Relaxed structures: Ta2Ni

In Ta2Ni, a fraction x of the Ni atoms was replaced by Pt. Every composition used one cell of 12 atoms with 4 of these sites, and the atoms and the lattice relaxed.

Ta2Ni (I4/mcm), relaxed in r2SCAN (our DFT code):
{"group": "I4/mcm", "cell": {"a": 6.19, "c": 4.839}, "sites": [["Ni", "4a", 0, 0, 0.25], ["Ta", "8h", 0.1589, 0.3411, 0]]}

Ta2Ni (I4/mcm), relaxed in vdW-DF-cx (VASP):
{"group": "I4/mcm", "cell": {"a": 6.174, "c": 4.812}, "sites": [["Ni", "4a", 0, 0, 0.25], ["Ta", "8h", 0.1586, 0.3414, 0]]}

Ta2Ni (I4/mcm), relaxed in mBEEF (VASP):
{"group": "I4/mcm", "cell": {"a": 6.131, "c": 4.779}, "sites": [["Ni", "4a", 0, 0, 0.25], ["Ta", "8h", 0.1587, 0.3413, 0]]}

Ta2Ni (I4/mcm), relaxed in HSE06 (our DFT code):
{"group": "I4/mcm", "cell": {"a": 6.187, "c": 4.842}, "sites": [["Ni", "4a", 0, 0, 0.25], ["Ta", "8h", 0.159, 0.3409, 0]]}

Ta2Ni (I4/mcm), relaxed in BLYP (SIESTA):
{"group": "I4/mcm", "cell": {"a": 6.29, "c": 4.923}, "sites": [["Ni", "4a", 0, 0, 0.25], ["Ta", "8h", 0.1582, 0.3418, 0]]}

Ta8Ni3Pt (P422), relaxed in PBEsol (our DFT code):
{"group": "P422", "cell": {"a": 6.222, "c": 4.88}, "sites": [["Ni", "1b", 0, 0, 0.5], ["Ni", "1c", 0.5, 0.5, 0], ["Ni", "1d", 0.5, 0.5, 0.5], ["Pt", "1a", 0, 0, 0], ["Ta", "8p", 0.1624, 0.3474, 0.2564]]}

Ta8Ni3Pt (P422), relaxed in vdW-DF-cx (VASP):
{"group": "P422", "cell": {"a": 6.232, "c": 4.888}, "sites": [["Ni", "1b", 0, 0, 0.5], ["Ni", "1c", 0.5, 0.5, 0], ["Ni", "1d", 0.5, 0.5, 0.5], ["Pt", "1a", 0, 0, 0], ["Ta", "8p", 0.1623, 0.3476, 0.2565]]}

Ta4NiPt (I422), relaxed in r2SCAN (our DFT code):
{"group": "I422", "cell": {"a": 6.32, "c": 4.969}, "sites": [["Ni", "2a", 0, 0, 0], ["Pt", "2b", 0, 0, 0.5], ["Ta", "8j", 0.1562, 0.3438, 0.75]]}

Ta4NiPt (I422), relaxed in PBEsol (our DFT code):
{"group": "I422", "cell": {"a": 6.291, "c": 4.938}, "sites": [["Ni", "2a", 0, 0, 0], ["Pt", "2b", 0, 0, 0.5], ["Ta", "8j", 0.1559, 0.3441, 0.75]]}

Ta4NiPt (I422), relaxed in vdW-DF-cx (VASP):
{"group": "I422", "cell": {"a": 6.302, "c": 4.945}, "sites": [["Ni", "2a", 0, 0, 0], ["Pt", "2b", 0, 0, 0.5], ["Ta", "8j", 0.1558, 0.3442, 0.75]]}

Ta4NiPt (I422), relaxed in mBEEF (VASP):
{"group": "I422", "cell": {"a": 6.255, "c": 4.911}, "sites": [["Ni", "2a", 0, 0, 0], ["Pt", "2b", 0, 0, 0.5], ["Ta", "8j", 0.1559, 0.3441, 0.75]]}

Ta4NiPt (I422), relaxed in HSE06 (our DFT code):
{"group": "I422", "cell": {"a": 6.315, "c": 4.966}, "sites": [["Ni", "2a", 0, 0, 0], ["Pt", "2b", 0, 0, 0.5], ["Ta", "8j", 0.1566, 0.3434, 0.75]]}

Ta4NiPt (I422), relaxed in BLYP (SIESTA):
{"group": "I422", "cell": {"a": 6.422, "c": 5.055}, "sites": [["Ni", "2a", 0, 0, 0], ["Pt", "2b", 0, 0, 0.5], ["Ta", "8j", 0.1548, 0.3452, 0.75]]}

Ta8NiPt3 (P422), relaxed in PBEsol (our DFT code):
{"group": "P422", "cell": {"a": 6.317, "c": 5.05}, "sites": [["Ni", "1b", 0, 0, 0.5], ["Pt", "1a", 0, 0, 0], ["Pt", "1c", 0.5, 0.5, 0], ["Pt", "1d", 0.5, 0.5, 0.5], ["Ta", "8p", 0.1512, 0.3408, 0.2587]]}

Ta8NiPt3 (P422), relaxed in vdW-DF-cx (VASP):
{"group": "P422", "cell": {"a": 6.328, "c": 5.06}, "sites": [["Ni", "1b", 0, 0, 0.5], ["Pt", "1a", 0, 0, 0], ["Pt", "1c", 0.5, 0.5, 0], ["Pt", "1d", 0.5, 0.5, 0.5], ["Ta", "8p", 0.1509, 0.3409, 0.2588]]}

Ta2Pt (I4/mcm), relaxed in PBEsol (our DFT code):
{"group": "I4/mcm", "cell": {"a": 6.361, "c": 5.128}, "sites": [["Pt", "4a", 0, 0, 0.25], ["Ta", "8h", 0.1541, 0.3459, 0]]}

Ta2Pt (I4/mcm), relaxed in vdW-DF-cx (VASP):
{"group": "I4/mcm", "cell": {"a": 6.372, "c": 5.14}, "sites": [["Pt", "4a", 0, 0, 0.25], ["Ta", "8h", 0.1538, 0.3462, 0]]}

Ta2Pt (I4/mcm), relaxed in mBEEF (VASP):
{"group": "I4/mcm", "cell": {"a": 6.323, "c": 5.09}, "sites": [["Pt", "4a", 0, 0, 0.25], ["Ta", "8h", 0.1541, 0.3459, 0]]}

Ta2Pt (I4/mcm), relaxed in BLYP (SIESTA):
{"group": "I4/mcm", "cell": {"a": 6.491, "c": 5.256}, "sites": [["Pt", "4a", 0, 0, 0.25], ["Ta", "8h", 0.152, 0.348, 0]]}
